Relaxed structures: Zn5S3Se2

In Zn5S3Se2, a fraction x of the Se atoms was replaced by Te. Every composition used one cell of 10 atoms with 2 of these sites, and the atoms and the lattice relaxed.

Zn5S3Se2 (C2), relaxed in r2SCAN (our DFT code):
{"group": "C2", "cell": {"a": 12.289, "b": 5.498, "c": 8.692, "beta": 134.98}, "sites": [["S", "2b", 0, 0.1499, 0.5], ["S", "4c", 0.1029, 0.6498, 0.3046], ["Se", "4c", 0.2003, 0.15, 0.1025], ["Zn", "2a", 0, 0.4209, 0], ["Zn", "4c", 0.0905, 0.8997, 0.7881], ["Zn", "4c", 0.1965, 0.3901, 0.5908]]}

Zn5S3TeSe (P1), relaxed in SOGGA11 (VASP):
10
Lattice="6.3144 -2.8201 -0.0028 6.314 2.8192 -0.0019 -6.3166 0.0014 6.3212" pbc="T T T"
Zn 6.401 -0.323 0.008
Se 1.848 0.855 0.669
Zn 3.816 2.142 1.434
S 5.718 0.831 1.957
Zn 1.244 -0.619 2.579
S 3.125 -1.977 3.128
Zn 5.076 -0.727 3.651
S 0.653 0.853 4.357
Zn -3.916 -0.465 4.963
Te 4.437 0.844 5.679

Zn5S3Te2 (C2), relaxed in r2SCAN (our DFT code):
{"group": "C2", "cell": {"a": 12.675, "b": 5.674, "c": 8.97, "beta": 134.95}, "sites": [["S", "2b", 0, 0.3512, 0.5], ["S", "4c", 0.2041, 0.3512, 0.3119], ["Te", "4c", 0.0952, 0.8491, 0.8948], ["Zn", "2a", 0, 0.5479, 0], ["Zn", "4c", 0.1131, 0.1234, 0.4213], ["Zn", "4c", 0.1941, 0.6018, 0.7701]]}

Zn5S3Te2 (C2), relaxed in SOGGA11 (VASP):
{"group": "C2", "cell": {"a": 12.799, "b": 5.717, "c": 9.044, "beta": 134.88}, "sites": [["S", "2b", 0, 0.3509, 0.5], ["S", "4c", 0.2062, 0.3524, 0.3151], ["Te", "4c", 0.0947, 0.8487, 0.8967], ["Zn", "2a", 0, 0.5377, 0], ["Zn", "4c", 0.1122, 0.1262, 0.4203], ["Zn", "4c", 0.1937, 0.6034, 0.769]]}
